Trigonal Sr3TaNb2O9 from first principles

This crystal was modelled from SrRuO3 (Amm2; itself made from BaTiO3 by substitution) by replacing Ru by Ta, then replacing 66.7% of the Ta by Nb in an ordered pattern.

Method
We optimised the atoms and lattice with plane-wave r2SCAN in our DFT code, keeping the symmetry. For comparison we relaxed it with the machine-learned potential MACE-MPA-0.

Computing times, on virtual CPUs of a shared Intel Xeon (Granite Rapids) server
Method | k-points | One run
r2SCAN (our DFT code) | 7×7×5 | 55 s on 1 CPU
r2SCAN (VASP) | 7×7×5 | not given
r2SCAN+rVV10 (our DFT code) | 7×7×5 | 54 s on 1 CPU
MACE-MPA-0 | n/a | under 1 s on 1 CPU
One run is the wall time to compute the 15-atom cell from scratch, at fixed geometry with those k-points, plus any analysis of its bands, orbitals and charges, which differs between methods.

The density of states is a broadened average over interpolated bands, and can be 20% or more from the value at the Fermi level itself.

Structure
The crystal is trigonal (P-3m1). Its primitive cell in POSCAR format:
Sr3TaNb2O9
1.0
4.0371 -2.8546 2.8546
0 0 5.7093
-4.0384 -5.7111 0
O Sr Nb Ta
9 3 2 1
Direct
0.1649 0.6661 0.6649
0.5 0.996 0
0.8351 0.3258 0.3352
0.5 0.496 0
0.8351 0.8311 0.3352
0.1649 0.1609 0.6649
0 0.496 0
0.3298 0.8311 0.3352
0.6702 0.1609 0.6649
0 0.996 0
0.3333 0.3293 0.3316
0.6667 0.6626 0.6684
0.3333 0.3293 0.8363
0.6667 0.6626 0.1637
0 0.996 0.5

Stability
At 0 K, MACE-MPA-0 finds it unstable, with imaginary vibration in a supercell of 60 atoms (down to 88i cm⁻¹). Its r2SCAN energy of mixing from SrTaO3 and SrNbO3 in the Pm-3m structure is −9 meV/atom.

Properties
Property | r2SCAN | MACE-MPA-0
Formation energy (eV/atom) | −3.112 | −2.956
Volume per atom (Å³) | 13.16 | 13.52
Bulk modulus (GPa) | n/a | 174
Density of states within 0.4 eV of E_F (states/eV per atom) | 0.23 | n/a

It has no band gap in r2SCAN, and the states at the Fermi level are mainly Nb d.